Relaxed structures: VW

In VW, every V atom was replaced by Nb, Mo or Hf. Each began in the structure of VW, and the atoms and the lattice relaxed within its symmetry.

VW (Cmmm), relaxed in LDA (VASP):
{"group": "Cmmm", "cell": {"a": 3.043, "b": 4.378, "c": 4.215}, "sites": [["V", "2a", 0, 0, 0], ["W", "2c", 0, 0.5, 0.5]]}

VW (Cmmm), relaxed in PBEsol (SIESTA):
{"group": "Cmmm", "cell": {"a": 3.076, "b": 4.412, "c": 4.27}, "sites": [["V", "2a", 0, 0, 0], ["W", "2c", 0, 0.5, 0.5]]}

HfW (Cmmm), relaxed in PBE (GPAW):
{"group": "Cmmm", "cell": {"a": 3.33, "b": 4.746, "c": 4.675}, "sites": [["Hf", "2a", 0, 0, 0], ["W", "2c", 0, 0.5, 0.5]]}

HfW (Cmmm), relaxed in LDA (VASP):
{"group": "Cmmm", "cell": {"a": 3.243, "b": 4.663, "c": 4.574}, "sites": [["Hf", "2a", 0, 0, 0], ["W", "2c", 0, 0.5, 0.5]]}

HfW (Cmmm), relaxed in r2SCAN (VASP):
{"group": "Cmmm", "cell": {"a": 3.323, "b": 4.717, "c": 4.64}, "sites": [["Hf", "2a", 0, 0, 0], ["W", "2c", 0, 0.5, 0.5]]}

HfW (Cmmm), relaxed in PBEsol (SIESTA):
{"group": "Cmmm", "cell": {"a": 3.285, "b": 4.699, "c": 4.622}, "sites": [["Hf", "2a", 0, 0, 0], ["W", "2c", 0, 0.5, 0.5]]}

NbW (Cmmm), held on the lattice of VW, relaxed in PBE (GPAW):
{"group": "Cmmm", "cell": {"a": 3.1, "b": 4.447, "c": 4.307}, "sites": [["Nb", "2a", 0, 0, 0], ["W", "2c", 0, 0.5, 0.5]]}

NbW (Cmmm), held on the lattice of VW, relaxed in r2SCAN (VASP):
{"group": "Cmmm", "cell": {"a": 3.088, "b": 4.448, "c": 4.268}, "sites": [["Nb", "2a", 0, 0, 0], ["W", "2c", 0, 0.5, 0.5]]}

NbW (Cmmm), held on the lattice of VW, relaxed in PBEsol (SIESTA):
{"group": "Cmmm", "cell": {"a": 3.076, "b": 4.412, "c": 4.27}, "sites": [["Nb", "2a", 0, 0, 0], ["W", "2c", 0, 0.5, 0.5]]}
